Relaxed structures: Ta2O5

Hydrostatic pressure was applied to Ta2O5. The atoms and the lattice relaxed at each pressure.

Ta2O5 (C2/m), relaxed in TPSS (VASP):
{"group": "C2/m", "cell": {"a": 8.705, "b": 6.724, "c": 6.003, "beta": 132.04}, "sites": [["O", "2a", 0, 0, 0], ["O", "4f", 0.25, 0.25, 0.5], ["O", "4i", 0.0917, 0.5, 0.7743], ["Ta", "4i", 0.2193, 0.5, 0.6192]]}

Ta2O5 (C2/m), at 3 GPa, relaxed in HSE06 (VASP):
{"group": "C2/m", "cell": {"a": 7.098, "b": 7.542, "c": 3.785, "beta": 114.49}, "sites": [["O", "2b", 0, 0.5, 0], ["O", "4e", 0.25, 0.25, 0], ["O", "4i", 0.1185, 0, 0.3448], ["Ta", "4i", 0.2164, 0, 0.9032]]}

Ta2O5 (C2/m), at 3 GPa, relaxed in PBEsol (VASP):
{"group": "C2/m", "cell": {"a": 7.103, "b": 7.568, "c": 3.787, "beta": 114.49}, "sites": [["O", "2b", 0, 0.5, 0], ["O", "4e", 0.25, 0.25, 0], ["O", "4i", 0.1185, 0, 0.3444], ["Ta", "4i", 0.2159, 0, 0.9037]]}

Ta2O5 (C2/m), at 3 GPa, relaxed in r2SCAN (VASP):
{"group": "C2/m", "cell": {"a": 7.123, "b": 7.572, "c": 3.788, "beta": 114.55}, "sites": [["O", "2b", 0, 0.5, 0], ["O", "4e", 0.25, 0.25, 0], ["O", "4i", 0.1187, 0, 0.3449], ["Ta", "4i", 0.2168, 0, 0.9042]]}

Ta2O5 (C2/m), at 3 GPa, relaxed in TM (VASP):
{"group": "C2/m", "cell": {"a": 7.149, "b": 7.591, "c": 3.791, "beta": 114.64}, "sites": [["O", "2b", 0, 0.5, 0], ["O", "4e", 0.25, 0.25, 0], ["O", "4i", 0.1185, 0, 0.3446], ["Ta", "4i", 0.217, 0, 0.9033]]}

Ta2O5 (C2/m), at 6 GPa, relaxed in HSE06 (VASP):
{"group": "C2/m", "cell": {"a": 7.074, "b": 7.526, "c": 3.769, "beta": 114.66}, "sites": [["O", "2b", 0, 0.5, 0], ["O", "4e", 0.25, 0.25, 0], ["O", "4i", 0.1184, 0, 0.3449], ["Ta", "4i", 0.2163, 0, 0.9048]]}

Ta2O5 (C2/m), at 6 GPa, relaxed in PBEsol (VASP):
{"group": "C2/m", "cell": {"a": 7.078, "b": 7.548, "c": 3.769, "beta": 114.71}, "sites": [["O", "2b", 0, 0.5, 0], ["O", "4e", 0.25, 0.25, 0], ["O", "4i", 0.1184, 0, 0.3445], ["Ta", "4i", 0.2159, 0, 0.9056]]}

Ta2O5 (C2/m), at 6 GPa, relaxed in r2SCAN (VASP):
{"group": "C2/m", "cell": {"a": 7.098, "b": 7.553, "c": 3.77, "beta": 114.77}, "sites": [["O", "2b", 0, 0.5, 0], ["O", "4e", 0.25, 0.25, 0], ["O", "4i", 0.1185, 0, 0.3453], ["Ta", "4i", 0.2167, 0, 0.9061]]}

Ta2O5 (C2/m), at 6 GPa, relaxed in TM (VASP):
{"group": "C2/m", "cell": {"a": 7.123, "b": 7.572, "c": 3.77, "beta": 114.83}, "sites": [["O", "2b", 0, 0.5, 0], ["O", "4e", 0.25, 0.25, 0], ["O", "4i", 0.1184, 0, 0.3447], ["Ta", "4i", 0.217, 0, 0.9056]]}

Ta2O5 (C2/m), at 12 GPa, relaxed in HSE06 (VASP):
{"group": "C2/m", "cell": {"a": 7.033, "b": 7.49, "c": 3.733, "beta": 115.06}, "sites": [["O", "2b", 0, 0.5, 0], ["O", "4e", 0.25, 0.25, 0], ["O", "4i", 0.1181, 0, 0.3452], ["Ta", "4i", 0.2165, 0, 0.9088]]}

Ta2O5 (C2/m), at 12 GPa, relaxed in PBEsol (VASP):
{"group": "C2/m", "cell": {"a": 7.039, "b": 7.514, "c": 3.734, "beta": 115.18}, "sites": [["O", "2b", 0, 0.5, 0], ["O", "4e", 0.25, 0.25, 0], ["O", "4i", 0.1182, 0, 0.3452], ["Ta", "4i", 0.2161, 0, 0.9099]]}

Ta2O5 (C2/m), at 12 GPa, relaxed in r2SCAN (VASP):
{"group": "C2/m", "cell": {"a": 7.057, "b": 7.519, "c": 3.736, "beta": 115.25}, "sites": [["O", "2b", 0, 0.5, 0], ["O", "4e", 0.25, 0.25, 0], ["O", "4i", 0.1183, 0, 0.3455], ["Ta", "4i", 0.2168, 0, 0.9101]]}

Ta2O5 (C2/m), at 12 GPa, relaxed in TPSS (VASP):
{"group": "C2/m", "cell": {"a": 7.083, "b": 7.553, "c": 3.763, "beta": 115.21}, "sites": [["O", "2b", 0, 0.5, 0], ["O", "4e", 0.25, 0.25, 0], ["O", "4i", 0.1184, 0, 0.3457], ["Ta", "4i", 0.2163, 0, 0.9096]]}

Ta2O5 (C2/m), at 12 GPa, relaxed in TM (VASP):
{"group": "C2/m", "cell": {"a": 7.082, "b": 7.54, "c": 3.735, "beta": 115.38}, "sites": [["O", "2b", 0, 0.5, 0], ["O", "4e", 0.25, 0.25, 0], ["O", "4i", 0.1181, 0, 0.3456], ["Ta", "4i", 0.2173, 0, 0.9108]]}
